ZrPdAuPb (F-43m)

This crystal was built from ZrPdAuIn (F-43m) by replacing In by Pb.

VASP relaxed the cell in r2SCAN, with PBE PAW potentials (Zr_sv, Pd, Au, Pb_d), a 450 eV cutoff, Gaussian smearing of 0.1 eV. A copy was also relaxed with the hybrid HSE06 (VASP), PBEsol (GPAW) and the machine-learned potential PET-OMat-S.

Computing times, on virtual CPUs of a shared Intel Xeon server
Method | k-points | One run
r2SCAN (VASP) | 10×10×10 | not given
r2SCAN (GPAW) | 10×10×10 | 2.9 min on 4 CPUs
PBEsol (GPAW) | 10×10×10 | 84 s on 2 CPUs
SCAN (GPAW) | 10×10×10 | 3.8 min on 4 CPUs
TM (VASP) | 10×10×10 | not given
HSE06 (VASP) | 8×8×8 | not given
HSEsol (VASP) | 8×8×8 | not given
PET-OMat-S | n/a | under 1 s on 1 CPU
One run is the wall time to compute the 4-atom cell from scratch, at fixed geometry with those k-points, plus any analysis of its bands, orbitals and charges, which differs between methods. HSE06 (VASP) takes its exact exchange from every second k-point along each axis. HSEsol (VASP) takes its exact exchange from every second k-point along each axis.

A machine-learned potential finds that this structure, once disturbed, distorts and gains at least 15 meV per atom. The Fermi velocity is from interpolated bands, which at times puts it 10 to 20% too low. HSE06 tends to make a metal's bands too wide and its moments too large, so a GGA is often nearer to measurement. The density of states is a broadened average over interpolated bands, and can be 20% or more from the value at the Fermi level itself.

The crystal is cubic (F-43m). Its primitive cell in extended XYZ format, in Å:
4
Lattice="-4.8202 0 0 -2.4101 -4.1744 0 -2.4101 -1.3915 3.9357" pbc="T T T"
Zr 0 0 0
Pd -7.23 -4.174 2.952
Pb -4.82 -2.783 1.968
Au -2.41 -1.391 0.984

Property | r2SCAN | HSE06 | PBEsol | PET-OMat-S
Formation energy (eV/atom) | −0.389 | −0.465 | −0.396 | −0.347
Volume per atom (Å³) | 19.80 | 19.61 | 19.28 | 20.28
Density of states at E_F (states/eV per atom) | 0.39 | 0.30 | 0.42 | n/a
Highest phonon at Γ (cm⁻¹) | n/a | n/a | 123 | 112
Mean Fermi velocity (10⁵ m/s) | 7.3 | 8.8 | 6.6 | n/a

It has no band gap in r2SCAN. It has none in HSE06 or HSEsol either.

At 0 K, r2SCAN finds it unstable against strain.